Relaxed structures: CaMgP2Se6

Sheets with different numbers of (0001) layers were taken from layered CaMgP2Se6, stacked as in the bulk. Each sheet stands free in vacuum, and its atoms and in-plane lattice relaxed.

CaMgP2Se6 (R3), relaxed in rVV10 (our DFT code):
{"group": "R3", "cell": {"a": 6.65, "c": 20.22}, "sites": [["Ca", "3a", 0, 0, 0.9956], ["Mg", "3a", 0, 0, 0.3416], ["P", "3a", 0, 0, 0.6113], ["P", "3a", 0, 0, 0.7239], ["Se", "9b", 0.0105, 0.6325, 0.9136], ["Se", "9b", 0.0163, 0.3408, 0.4237]]}

CaMgP2Se6 (R3), relaxed in r2SCAN+rVV10 (our DFT code):
{"group": "R3", "cell": {"a": 6.579, "c": 20.337}, "sites": [["Ca", "3a", 0, 0, 0.998], ["Mg", "3a", 0, 0, 0.3388], ["P", "3a", 0, 0, 0.613], ["P", "3a", 0, 0, 0.7231], ["Se", "9b", 0.0044, 0.6327, 0.9155], ["Se", "9b", 0.0227, 0.3397, 0.4216]]}

A sheet of CaMgP2Se6 (R3), 1 layer, relaxed in HSE06+D3 (VASP):
10
Lattice="6.5846 0 0 -3.2923 5.7024 0 0 0 16.5741" pbc="T T F"
Se -0.896 1.89 6.535
Se 2.104 3.982 6.535
Se -1.208 5.533 6.535
P 0 0 7.178
Ca 3.292 1.901 8.291
Mg 0 3.802 8.291
P 0 0 9.404
Se 0.896 1.89 10.047
Se -2.104 3.982 10.047
Se 1.208 5.533 10.047

A sheet of CaMgP2Se6 (R3), 1 layer, relaxed in rVV10 (our DFT code):
10
Lattice="6.6391 0 0 -3.3195 5.7496 0 0 0 16.5741" pbc="T T F"
Se -0.923 1.931 6.501
Se 2.108 3.985 6.501
Se -1.185 5.583 6.501
P 0 0 7.151
Ca 3.32 1.917 8.291
Mg 0 3.833 8.291
P 0 0 9.431
Se 0.923 1.931 10.082
Se -2.108 3.985 10.082
Se 1.185 5.583 10.082

A sheet of CaMgP2Se6 (R3), 1 layer, relaxed in r2SCAN+D3(BJ) (our DFT code):
10
Lattice="6.575 0 0 -3.2875 5.6941 0 0 0 16.5741" pbc="T T F"
Se -0.906 1.894 6.533
Se 2.101 3.962 6.533
Se -1.194 5.532 6.533
P 0 0 7.172
Ca 3.288 1.898 8.291
Mg 0 3.796 8.291
P 0 0 9.411
Se 0.906 1.894 10.049
Se -2.101 3.962 10.049
Se 1.194 5.532 10.049

A sheet of CaMgP2Se6 (R3), 1 layer, relaxed in r2SCAN+rVV10 (our DFT code):
10
Lattice="6.578 0 0 -3.289 5.6967 0 0 0 16.5741" pbc="T T F"
Se -0.907 1.895 6.534
Se 2.101 3.964 6.534
Se -1.195 5.534 6.534
P 0 0 7.172
Ca 3.289 1.899 8.291
Mg 0 3.798 8.291
P 0 0 9.41
Se 0.907 1.895 10.049
Se -2.101 3.964 10.049
Se 1.195 5.534 10.049

A sheet of CaMgP2Se6 (R3), 2 layers, relaxed in HSE06+D3 (VASP):
20
Lattice="6.5812 0 0 -3.2906 5.6995 0 0 0 23.3137" pbc="T T F"
Se -0.913 1.881 6.409
Se 2.118 3.969 6.409
Se -1.205 5.549 6.409
P 0 0 7.052
Mg 0 3.8 8.142
Ca 3.291 1.9 8.191
P 0 0 9.278
Se 0.878 1.9 9.917
Se -2.085 3.989 9.917
Se 1.206 5.51 9.917
Se 2.137 0.157 13.402
Se 5.377 1.772 13.402
Se 2.358 3.77 13.402
P 3.291 1.9 14.049
Mg 0 0 15.112
Ca 0 3.8 15.204
P 3.291 1.9 16.274
Se 4.508 0.197 16.911
Se 1.208 1.697 16.911
Se 4.156 3.805 16.911

A sheet of CaMgP2Se6 (R3), 2 layers, relaxed in rVV10 (our DFT code):
20
Lattice="6.6432 0 0 -3.3216 5.7532 0 0 0 23.3137" pbc="T T F"
Se -0.952 1.917 6.489
Se 2.137 3.97 6.489
Se -1.185 5.619 6.489
P 0 0 7.142
Mg 0 3.835 8.239
Ca 3.322 1.918 8.319
P 0 0 9.423
Se 0.897 1.95 10.07
Se -2.082 4.001 10.07
Se 1.185 5.556 10.07
Se 2.212 0.09 13.25
Se 5.459 1.871 13.25
Se 2.294 3.792 13.25
P 3.322 1.918 13.918
Mg 0 0 14.911
Ca 0 3.835 15.173
P 3.322 1.918 16.196
Se 4.614 0.202 16.825
Se 1.189 1.656 16.825
Se 4.161 3.895 16.825

A sheet of CaMgP2Se6 (R3), 2 layers, relaxed in r2SCAN+D3(BJ) (our DFT code):
20
Lattice="6.5715 0 0 -3.2857 5.6911 0 0 0 23.3137" pbc="T T F"
Se -0.926 1.883 6.51
Se 2.118 3.948 6.51
Se -1.192 5.551 6.51
P 0 0 7.149
Mg 0 3.794 8.239
Ca 3.286 1.897 8.298
P 0 0 9.389
Se 0.886 1.907 10.023
Se -2.077 3.971 10.023
Se 1.192 5.505 10.023
Se 2.147 0.136 13.296
Se 5.38 1.792 13.296
Se 2.33 3.764 13.296
P 3.286 1.897 13.941
Mg 0 0 14.997
Ca 0 3.794 15.115
P 3.286 1.897 16.178
Se 4.509 0.189 16.809
Se 1.195 1.692 16.809
Se 4.153 3.811 16.809

A sheet of CaMgP2Se6 (R3), 2 layers, relaxed in r2SCAN+rVV10 (our DFT code):
20
Lattice="6.5774 0 0 -3.2887 5.6962 0 0 0 23.3137" pbc="T T F"
Se -0.924 1.886 6.5
Se 2.118 3.953 6.5
Se -1.193 5.554 6.5
P 0 0 7.14
Mg 0 3.797 8.231
Ca 3.289 1.899 8.283
P 0 0 9.382
Se 0.89 1.908 10.015
Se -2.081 3.972 10.015
Se 1.192 5.513 10.015
Se 2.149 0.135 13.304
Se 5.386 1.794 13.304
Se 2.331 3.767 13.304
P 3.289 1.899 13.949
Mg 0 0 15.007
Ca 0 3.797 15.127
P 3.289 1.899 16.188
Se 4.514 0.19 16.819
Se 1.196 1.692 16.819
Se 4.156 3.814 16.819

A sheet of CaMgP2Se6 (R3), 3 layers, relaxed in HSE06+D3 (VASP):
30
Lattice="6.5803 0 0 -3.2902 5.6987 0 0 0 30.0533" pbc="T T F"
Se -0.913 1.881 6.3
Se 2.118 3.967 6.3
Se -1.205 5.549 6.3
P 0 0 6.943
Mg 0 3.799 8.033
Ca 3.29 1.9 8.084
P 0 0 9.169
Se 0.877 1.9 9.809
Se -2.083 3.989 9.809
Se 1.206 5.508 9.809
Se 2.153 0.146 13.277
Se 5.377 1.792 13.277
Se 2.34 3.761 13.277
P 3.29 1.9 13.923
Mg 0 0 14.962
Ca 0 3.799 15.105
P 3.29 1.9 16.147
Se 4.525 0.207 16.78
Se 1.207 1.676 16.78
Se 4.138 3.815 16.78
Se -1.155 2.058 20.251
Se 2.086 3.67 20.251
Se -0.931 5.67 20.251
P 0 3.799 20.898
Mg 3.29 1.9 21.962
Ca 0 0 22.05
P 0 3.799 23.122
Se 4.157 0.005 23.76
Se 1.216 2.096 23.76
Se 4.497 3.598 23.76

A sheet of CaMgP2Se6 (R3), 3 layers, relaxed in rVV10 (our DFT code):
30
Lattice="6.6456 0 0 -3.3228 5.7553 0 0 0 30.0533" pbc="T T F"
Se -0.947 1.92 6.489
Se 2.133 3.975 6.489
Se -1.187 5.615 6.489
P 0 0 7.141
Mg 0 3.837 8.246
Ca 3.323 1.918 8.312
P 0 0 9.422
Se 0.902 1.947 10.069
Se -2.088 4 10.069
Se 1.185 5.563 10.069
Se 2.218 0.087 13.239
Se 5.461 1.878 13.239
Se 2.289 3.79 13.239
P 3.323 1.918 13.907
Mg 0 0 14.891
Ca 0 3.837 15.166
P 3.323 1.918 16.185
Se 4.619 0.2 16.813
Se 1.186 1.655 16.813
Se 4.163 3.901 16.813
Se -1.116 2.014 19.99
Se 2.136 3.782 19.99
Se -1.02 5.715 19.99
P 0 3.837 20.66
Mg 3.323 1.918 21.659
Ca 0 0 21.904
P 0 3.837 22.937
Se 4.168 0.057 23.566
Se 1.288 2.117 23.566
Se 4.512 3.581 23.566

A sheet of CaMgP2Se6 (R3), 3 layers, relaxed in r2SCAN+D3(BJ) (our DFT code):
30
Lattice="6.5705 0 0 -3.2852 5.6902 0 0 0 30.0533" pbc="T T F"
Se -0.927 1.883 6.496
Se 2.118 3.946 6.496
Se -1.191 5.552 6.496
P 0 0 7.136
Mg 0 3.793 8.225
Ca 3.285 1.897 8.287
P 0 0 9.376
Se 0.885 1.907 10.01
Se -2.076 3.971 10.01
Se 1.192 5.503 10.01
Se 2.16 0.127 13.273
Se 5.38 1.807 13.273
Se 2.315 3.756 13.273
P 3.285 1.897 13.918
Mg 0 0 14.951
Ca 0 3.793 15.11
P 3.285 1.897 16.155
Se 4.523 0.195 16.78
Se 1.192 1.676 16.78
Se 4.14 3.82 16.78
Se -1.143 2.035 20.05
Se 2.094 3.683 20.05
Se -0.951 5.662 20.05
P 0 3.793 20.696
Mg 3.285 1.897 21.756
Ca 0 0 21.863
P 0 3.793 22.933
Se 4.157 0.015 23.564
Se 1.22 2.083 23.564
Se 4.479 3.593 23.564

A sheet of CaMgP2Se6 (R3), 3 layers, relaxed in r2SCAN+rVV10 (our DFT code):
30
Lattice="6.5781 0 0 -3.289 5.6968 0 0 0 30.0533" pbc="T T F"
Se -0.924 1.886 6.48
Se 2.117 3.954 6.48
Se -1.194 5.554 6.48
P 0 0 7.12
Mg 0 3.798 8.212
Ca 3.289 1.899 8.262
P 0 0 9.361
Se 0.89 1.907 9.995
Se -2.083 3.972 9.995
Se 1.192 5.514 9.995
Se 2.163 0.127 13.271
Se 5.387 1.81 13.271
Se 2.318 3.76 13.271
P 3.289 1.899 13.918
Mg 0 0 14.952
Ca 0 3.798 15.112
P 3.289 1.899 16.158
Se 4.528 0.195 16.784
Se 1.194 1.677 16.784
Se 4.145 3.824 16.784
Se -1.14 2.035 20.064
Se 2.097 3.692 20.064
Se -0.956 5.667 20.064
P 0 3.798 20.71
Mg 3.289 1.899 21.768
Ca 0 0 21.885
P 0 3.798 22.948
Se 4.157 0.016 23.579
Se 1.225 2.089 23.579
Se 4.485 3.592 23.579

A sheet of CaMgP2Se6 (R3), 4 layers, relaxed in HSE06+D3 (VASP):
40
Lattice="6.5796 0 0 -3.2898 5.6981 0 0 0 36.7929" pbc="T T F"
Se -0.913 1.881 6.192
Se 2.117 3.967 6.192
Se -1.204 5.548 6.192
P 0 0 6.835
Mg 0 3.799 7.925
Ca 3.29 1.899 7.976
P 0 0 9.061
Se 0.878 1.9 9.701
Se -2.084 3.988 9.701
Se 1.206 5.509 9.701
Se 2.151 0.147 13.171
Se 5.377 1.789 13.171
Se 2.342 3.762 13.171
P 3.29 1.899 13.817
Mg 0 0 14.86
Ca 0 3.799 14.994
P 3.29 1.899 16.041
Se 4.522 0.205 16.673
Se 1.207 1.679 16.673
Se 4.141 3.813 16.673
Se -1.138 2.046 20.122
Se 2.087 3.689 20.122
Se -0.949 5.661 20.122
P 0 3.799 20.768
Mg 3.29 1.899 21.808
Ca 0 0 21.947
P 0 3.799 22.992
Se 4.14 0.015 23.624
Se 1.233 2.105 23.624
Se 4.496 3.578 23.624
Se -0.929 1.872 27.1
Se 2.133 3.958 27.1
Se -1.204 5.567 27.1
P 0 0 27.747
Mg 0 3.799 28.814
Ca 3.29 1.899 28.896
P 0 0 29.972
Se 0.869 1.904 30.609
Se -2.076 3.994 30.609
Se 1.207 5.499 30.609

A sheet of CaMgP2Se6 (R3), 4 layers, relaxed in rVV10 (our DFT code):
40
Lattice="6.6468 0 0 -3.3234 5.7563 0 0 0 36.7929" pbc="T T F"
Se -0.944 1.922 6.489
Se 2.131 3.978 6.489
Se -1.187 5.613 6.489
P 0 0 7.14
Mg 0 3.838 8.248
Ca 3.323 1.919 8.307
P 0 0 9.42
Se 0.905 1.946 10.068
Se -2.09 4 10.068
Se 1.186 5.567 10.068
Se 2.22 0.087 13.238
Se 5.462 1.879 13.238
Se 2.288 3.79 13.238
P 3.323 1.919 13.905
Mg 0 0 14.887
Ca 0 3.838 15.166
P 3.323 1.919 16.183
Se 4.621 0.201 16.81
Se 1.187 1.654 16.81
Se 4.163 3.901 16.81
Se -1.114 2.013 19.98
Se 2.137 3.785 19.98
Se -1.023 5.714 19.98
P 0 3.838 20.65
Mg 3.323 1.919 21.644
Ca 0 0 21.895
P 0 3.838 22.927
Se 4.171 0.06 23.556
Se 1.29 2.114 23.556
Se 4.509 3.582 23.556
Se -1.022 1.877 26.731
Se 2.209 3.933 26.731
Se -1.187 5.703 26.731
P 0 0 27.4
Mg 0 3.838 28.398
Ca 3.323 1.919 28.646
P 0 0 29.677
Se 0.844 1.976 30.305
Se -2.034 4.037 30.305
Se 1.19 5.499 30.305

A sheet of CaMgP2Se6 (R3), 4 layers, relaxed in r2SCAN+D3(BJ) (our DFT code):
40
Lattice="6.5698 0 0 -3.2849 5.6896 0 0 0 36.7929" pbc="T T F"
Se -0.925 1.884 6.49
Se 2.116 3.947 6.49
Se -1.191 5.549 6.49
P 0 0 7.13
Mg 0 3.793 8.221
Ca 3.285 1.897 8.277
P 0 0 9.369
Se 0.887 1.906 10.003
Se -2.078 3.969 10.003
Se 1.191 5.505 10.003
Se 2.159 0.127 13.263
Se 5.38 1.806 13.263
Se 2.315 3.756 13.263
P 3.285 1.897 13.908
Mg 0 0 14.942
Ca 0 3.793 15.1
P 3.285 1.897 16.145
Se 4.522 0.194 16.77
Se 1.192 1.676 16.77
Se 4.141 3.819 16.77
Se -1.127 2.025 20.023
Se 2.095 3.701 20.023
Se -0.967 5.653 20.023
P 0 3.793 20.669
Mg 3.285 1.897 21.703
Ca 0 0 21.857
P 0 3.793 22.906
Se 4.142 0.026 23.53
Se 1.236 2.09 23.53
Se 4.477 3.574 23.53
Se -0.952 1.868 26.797
Se 2.144 3.931 26.797
Se -1.191 5.581 26.797
P 0 0 27.443
Mg 0 3.793 28.501
Ca 3.285 1.897 28.611
P 0 0 29.68
Se 0.871 1.912 30.311
Se -2.064 3.98 30.311
Se 1.194 5.487 30.311

A sheet of CaMgP2Se6 (R3), 4 layers, relaxed in r2SCAN+rVV10 (our DFT code):
40
Lattice="6.5782 0 0 -3.2891 5.6969 0 0 0 36.7929" pbc="T T F"
Se -0.924 1.886 6.457
Se 2.118 3.954 6.457
Se -1.194 5.554 6.457
P 0 0 7.098
Ca 3.289 1.899 8.241
Mg 0 3.798 8.189
P 0 0 9.338
Se 0.889 1.907 9.973
Se -2.082 3.973 9.973
Se 1.193 5.513 9.973
Se 2.163 0.127 13.249
Se 5.387 1.81 13.249
Se 2.317 3.76 13.249
P 3.289 1.899 13.896
Mg 0 0 14.93
Ca 0 3.798 15.09
P 3.289 1.899 16.136
Se 4.528 0.195 16.762
Se 1.194 1.677 16.762
Se 4.145 3.824 16.762
Se -1.129 2.028 20.032
Se 2.097 3.705 20.032
Se -0.968 5.66 20.032
P 0 3.798 20.68
Mg 3.289 1.899 21.716
Ca 0 0 21.869
P 0 3.798 22.92
Se 4.147 0.025 23.546
Se 1.237 2.093 23.546
Se 4.483 3.579 23.546
Se -0.958 1.868 26.826
Se 2.15 3.933 26.826
Se -1.192 5.592 26.826
P 0 0 27.472
Mg 0 3.798 28.529
Ca 3.289 1.899 28.649
P 0 0 29.71
Se 0.867 1.916 30.341
Se -2.063 3.988 30.341
Se 1.197 5.49 30.341
